Monoclinic YInGa2Al2Sb6 from first principles

This crystal was derived from InGaAlN3 (Cm; itself made from GaN by substitution) by replacing 50% of the In by Y in an ordered pattern, then replacing N by Sb.

Method
The geometry is from PBEsol (VASP, 520 eV cutoff) under symmetry constraints. Single-point runs followed with the hybrid HSE06@PBE (GPAW).

Computing times, on virtual CPUs of a shared server
Method | k-points | One run
PBEsol (VASP) | 6×6×3 | not given
HSE06@PBE (GPAW) | 4×4×2 | 22 min on 8 CPUs
One run is the wall time to compute the 12-atom cell from scratch, at fixed geometry with those k-points, plus any analysis of its bands, orbitals and charges, which differs between methods.

A machine-learned potential finds that this structure, once disturbed, distorts and gains at least 19 meV per atom.

Properties
Property | Method and value
Band gap (eV) | PBEsol gives 0.29, HSE06@PBE gives 0.86
Formation energy (eV/atom) | PBEsol gives −0.116
Volume per atom (Å³) | PBEsol gives 31.58

The PBEsol gap is so narrow that the bands may be crossed or inverted. The machine-learned potential MACE-MPA-0 has no result, as it relaxes the crystal to another structure.

Structure
The crystal is monoclinic (Cm). Its primitive cell in POSCAR format:
YInGa2Al2Sb6
1.0
1.1556 -4.2906 0
7.4647 4.3115 -0.1545
-2.9166 -0.7856 10.2955
Sb Al Ga Y In
6 2 2 1 1
Direct
0.2708 0.5417 0.4017
0.9812 0.9623 0.3231
0.9304 0.8609 0.7644
0.6689 0.3377 0.6624
0.5911 0.1822 0.0747
0.3155 0.631 0.019
0.7928 0.5855 0.5546
0.1124 0.2248 0.2237
0.3868 0.7735 0.2718
0.4358 0.8715 0.9058
0.0518 0.1035 0.6109
0.7126 0.4253 0.9377

Y has 4 Sb at 2.90 to 2.96 Å; Al has 4 Sb at 2.65 to 2.76 Å; In has 4 Sb at 2.78 to 2.84 Å.